Relaxed structures: RhCu5

Films of RhCu5 with (100) faces were cut to different thicknesses. Each has the bulk's composition, and bare surfaces. The in-plane lattice was held at the bulk's, and all atoms relaxed.

The (100) surface of RhCu5 (Cmmm), 3.7 Å film, relaxed in r2SCAN:
12
Lattice="3.6226 0 0 0 10.6768 0 0 0 14.8366" pbc="T T F"
Cu 1.811 0 6.454
Cu 0 1.841 6.509
Cu 0 8.835 6.509
Cu 1.811 3.563 6.588
Rh 0 5.338 6.646
Cu 1.811 7.113 6.588
Rh 0 0 8.191
Cu 1.811 1.775 8.248
Cu 1.811 8.902 8.248
Cu 0 3.497 8.327
Cu 0 7.18 8.327
Cu 1.811 5.338 8.382

The (100) surface of RhCu5 (Cmmm), 3.7 Å film, relaxed in PBEsol:
12
Lattice="3.6082 0 0 0 10.645 0 0 0 14.8366" pbc="T T F"
Cu 1.804 0 6.46
Cu 0 1.834 6.512
Cu 0 8.811 6.512
Cu 1.804 3.553 6.587
Rh 0 5.322 6.645
Cu 1.804 7.092 6.587
Rh 0 0 8.192
Cu 1.804 1.77 8.249
Cu 1.804 8.875 8.249
Cu 0 3.489 8.324
Cu 0 7.156 8.324
Cu 1.804 5.322 8.376

The (100) surface of RhCu5 (Cmmm), 5.5 Å film, relaxed in r2SCAN:
18
Lattice="3.6226 0 0 0 10.6768 0 0 0 16.6732" pbc="T T F"
Rh 0 5.338 6.429
Cu 1.811 3.553 6.546
Cu 1.811 7.124 6.546
Cu 1.811 0 6.571
Cu 0 1.846 6.588
Cu 0 8.831 6.588
Rh 0 0 8.337
Cu 1.811 1.845 8.337
Cu 0 3.634 8.337
Cu 1.811 5.338 8.337
Cu 0 7.043 8.337
Cu 1.811 8.832 8.337
Cu 1.811 0 10.103
Cu 0 1.846 10.085
Cu 1.811 3.553 10.127
Cu 1.811 7.124 10.127
Cu 0 8.831 10.085
Rh 0 5.338 10.244

The (100) surface of RhCu5 (Cmmm), 5.5 Å film, relaxed in PBEsol:
18
Lattice="3.6082 0 0 0 10.645 0 0 0 16.6732" pbc="T T F"
Rh 0 5.322 6.445
Cu 1.804 0 6.574
Cu 0 1.835 6.591
Cu 1.804 3.541 6.55
Cu 1.804 7.104 6.55
Cu 0 8.81 6.591
Rh 0 0 8.337
Cu 1.804 1.835 8.337
Cu 0 3.616 8.337
Cu 1.804 5.322 8.337
Cu 0 7.029 8.337
Cu 1.804 8.81 8.337
Cu 1.804 0 10.099
Cu 0 1.835 10.082
Cu 1.804 3.541 10.123
Cu 1.804 7.104 10.123
Cu 0 8.81 10.082
Rh 0 5.322 10.228

The (100) surface of RhCu5 (Cmmm), 7.3 Å film, relaxed in r2SCAN:
24
Lattice="3.6226 0 0 0 10.6768 0 0 0 18.5097" pbc="T T F"
Cu 1.811 0 6.51
Rh 0 5.338 6.525
Cu 0 1.861 6.556
Cu 1.811 3.567 6.554
Cu 1.811 7.11 6.554
Cu 0 8.816 6.556
Rh 0 0 8.257
Cu 1.811 1.821 8.316
Cu 1.811 8.855 8.316
Cu 0 3.561 8.352
Cu 1.811 5.338 8.369
Cu 0 7.116 8.352
Cu 1.811 0 10.141
Cu 0 1.778 10.158
Cu 1.811 3.517 10.194
Cu 1.811 7.16 10.194
Cu 0 8.899 10.158
Rh 0 5.338 10.253
Rh 0 0 11.985
Cu 1.811 1.772 11.956
Cu 0 3.478 11.954
Cu 1.811 5.338 12
Cu 0 7.199 11.954
Cu 1.811 8.905 11.956

The (100) surface of RhCu5 (Cmmm), 7.3 Å film, relaxed in PBEsol:
24
Lattice="3.6082 0 0 0 10.645 0 0 0 18.5097" pbc="T T F"
Cu 1.804 0 6.521
Rh 0 5.322 6.539
Cu 0 1.849 6.564
Cu 1.804 3.554 6.564
Cu 1.804 7.091 6.564
Cu 0 8.796 6.564
Rh 0 0 8.266
Cu 1.804 1.813 8.322
Cu 1.804 8.832 8.322
Cu 0 3.548 8.355
Cu 1.804 5.322 8.371
Cu 0 7.097 8.355
Cu 1.804 0 10.139
Cu 0 1.774 10.155
Cu 1.804 3.509 10.188
Rh 0 5.322 10.244
Cu 1.804 7.136 10.188
Cu 0 8.871 10.155
Cu 1.804 1.768 11.946
Cu 0 3.474 11.945
Cu 0 7.171 11.945
Cu 1.804 8.877 11.946
Rh 0 0 11.971
Cu 1.804 5.322 11.988
